BaCaZnTe3 (Cmcm)

The starting structure is a calculated one from the Open Quantum Materials Database.

How was it computed?
r2SCAN: meta-GGA DFT (our DFT code), gave the structure
HSE06: hybrid DFT (VASP), at the r2SCAN geometry
PBEsol: plane-wave DFT (our DFT code), relaxed for itself

Computing times, on virtual CPUs of a shared AMD EPYC server
Method | k-points | One run
r2SCAN (our DFT code) | 6×6×2 | 95 s on 1 CPU
PBEsol (our DFT code) | 6×6×2 | 76 s on 1 CPU
mBJ (VASP) | 6×6×2 | not given
TM (VASP) | 6×6×2 | not given
HSE06 (VASP) | 3×3×1 | not given
DD-PBE0 (our DFT code) | 3×3×1 | 51 s on 1 CPU
One run is the wall time to compute the 12-atom cell from scratch, at fixed geometry with those k-points, plus any analysis of its bands, orbitals and charges, which differs between methods. One run of DD-PBE0 (our DFT code) leaves out the run for its permittivity.

Spin-orbit coupling is left out of the properties listed below, though the crystal holds Te.

Where are the atoms?
The crystal is orthorhombic (Cmcm). Its primitive cell in extended XYZ format, in Å:
12
Lattice="0 2.2611 -7.5364 0 2.2611 7.5364 11.8637 0 0" pbc="T T T"
Ca 0 0 0
Ca 5.932 0 0
Zn 2.966 2.261 0.549
Zn 8.898 2.261 -0.549
Te 2.966 2.261 6.482
Te 8.898 2.261 -6.482
Te 6.752 2.261 -2.085
Te 5.112 2.261 2.085
Te 0.82 2.261 2.085
Te 11.044 2.261 -2.085
Ba 2.966 2.261 -3.785
Ba 8.898 2.261 3.785

Ba has 6 Te at 3.53 to 3.55 Å; Ca has 6 Te at 3.15 to 3.18 Å; Zn has 4 Te at 2.64 to 2.77 Å.

What is known of its stability?
At 0 K, r2SCAN finds no imaginary vibration at the zone centre, though PBEsol finds almost no stiffness against one strain.

What does the calculation predict?
Property | r2SCAN | HSE06 | PBEsol
Band gap (eV) | 1.74 | 2.12 | 1.17
Formation energy (eV/atom) | −1.512 | n/a | −1.271
Volume per atom (Å³) | 33.69 | n/a | 31.85
Mean static permittivity | 13.5 | n/a | 14.7
Harmonic-mean electron mass (m_e) | 0.369 | n/a | 0.352
Harmonic-mean hole mass (m_e) | 0.39 | n/a | 0.31

In r2SCAN the gap is indirect; the valence edge is mainly Te p.